Relaxed structures: AlB5N6

In AlB5N6, every Al atom was replaced by Sc, In or Sb. Each began in the structure of AlB5N6, and the atoms and the lattice relaxed within its symmetry.

AlB5N6 (Amm2), unstable to distortion according to a learned potential, relaxed in PBE+D3(BJ) (VASP):
{"group": "Amm2", "cell": {"a": 6.447, "b": 2.59, "c": 13.758}, "sites": [["Al", "2b", 0.5, 0, 0.5542], ["B", "2a", 0, 0, 0.3322], ["B", "2a", 0, 0, 0.6665], ["B", "2a", 0, 0, 0.998], ["B", "2b", 0.5, 0, 0.2309], ["B", "2b", 0.5, 0, 0.8813], ["N", "2a", 0, 0, 0.2215], ["N", "2a", 0, 0, 0.5544], ["N", "2a", 0, 0, 0.888], ["N", "2b", 0.5, 0, 0.1308], ["N", "2b", 0.5, 0, 0.429], ["N", "2b", 0.5, 0, 0.7798]]}

ScB5N6 (Amm2), unstable to distortion according to a learned potential, relaxed in PBE+D3(BJ) (VASP):
{"group": "Amm2", "cell": {"a": 6.099, "b": 2.603, "c": 14.423}, "sites": [["B", "2a", 0, 0, 0.3316], ["B", "2a", 0, 0, 0.6674], ["B", "2a", 0, 0, 0.995], ["B", "2b", 0.5, 0, 0.2376], ["B", "2b", 0.5, 0, 0.8783], ["N", "2a", 0, 0, 0.2209], ["N", "2a", 0, 0, 0.5519], ["N", "2a", 0, 0, 0.8865], ["N", "2b", 0.5, 0, 0.1424], ["N", "2b", 0.5, 0, 0.4202], ["N", "2b", 0.5, 0, 0.7817], ["Sc", "2b", 0.5, 0, 0.5532]]}

InB5N6 (Amm2), unstable to distortion according to a learned potential, relaxed in PBE+D3(BJ) (VASP):
{"group": "Amm2", "cell": {"a": 6.591, "b": 2.626, "c": 14.421}, "sites": [["B", "2a", 0, 0, 0.3331], ["B", "2a", 0, 0, 0.6682], ["B", "2a", 0, 0, 0.9984], ["B", "2b", 0.5, 0, 0.2363], ["B", "2b", 0.5, 0, 0.8758], ["In", "2b", 0.5, 0, 0.549], ["N", "2a", 0, 0, 0.2222], ["N", "2a", 0, 0, 0.5541], ["N", "2a", 0, 0, 0.8883], ["N", "2b", 0.5, 0, 0.1435], ["N", "2b", 0.5, 0, 0.4172], ["N", "2b", 0.5, 0, 0.7806]]}

SbB5N6 (Amm2), unstable to distortion according to a learned potential, relaxed in PBE+D3(BJ) (VASP):
{"group": "Amm2", "cell": {"a": 6.505, "b": 2.602, "c": 14.779}, "sites": [["B", "2a", 0, 0, 0.01], ["B", "2a", 0, 0, 0.3445], ["B", "2a", 0, 0, 0.6788], ["B", "2b", 0.5, 0, 0.2289], ["B", "2b", 0.5, 0, 0.8632], ["N", "2a", 0, 0, 0.2321], ["N", "2a", 0, 0, 0.5647], ["N", "2a", 0, 0, 0.8982], ["N", "2b", 0.5, 0, 0.1374], ["N", "2b", 0.5, 0, 0.4018], ["N", "2b", 0.5, 0, 0.7696], ["Sb", "2b", 0.5, 0, 0.5373]]}

ScB5N6 (Amm2), held on the lattice of AlB5N6, relaxed in PBE+D3(BJ) (VASP):
{"group": "Amm2", "cell": {"a": 6.447, "b": 2.59, "c": 13.758}, "sites": [["B", "2a", 0, 0, 0.3319], ["B", "2a", 0, 0, 0.6668], ["B", "2a", 0, 0, 0.997], ["B", "2b", 0.5, 0, 0.2379], ["B", "2b", 0.5, 0, 0.8788], ["N", "2a", 0, 0, 0.2214], ["N", "2a", 0, 0, 0.5539], ["N", "2a", 0, 0, 0.8876], ["N", "2b", 0.5, 0, 0.1407], ["N", "2b", 0.5, 0, 0.4183], ["N", "2b", 0.5, 0, 0.7802], ["Sc", "2b", 0.5, 0, 0.5521]]}
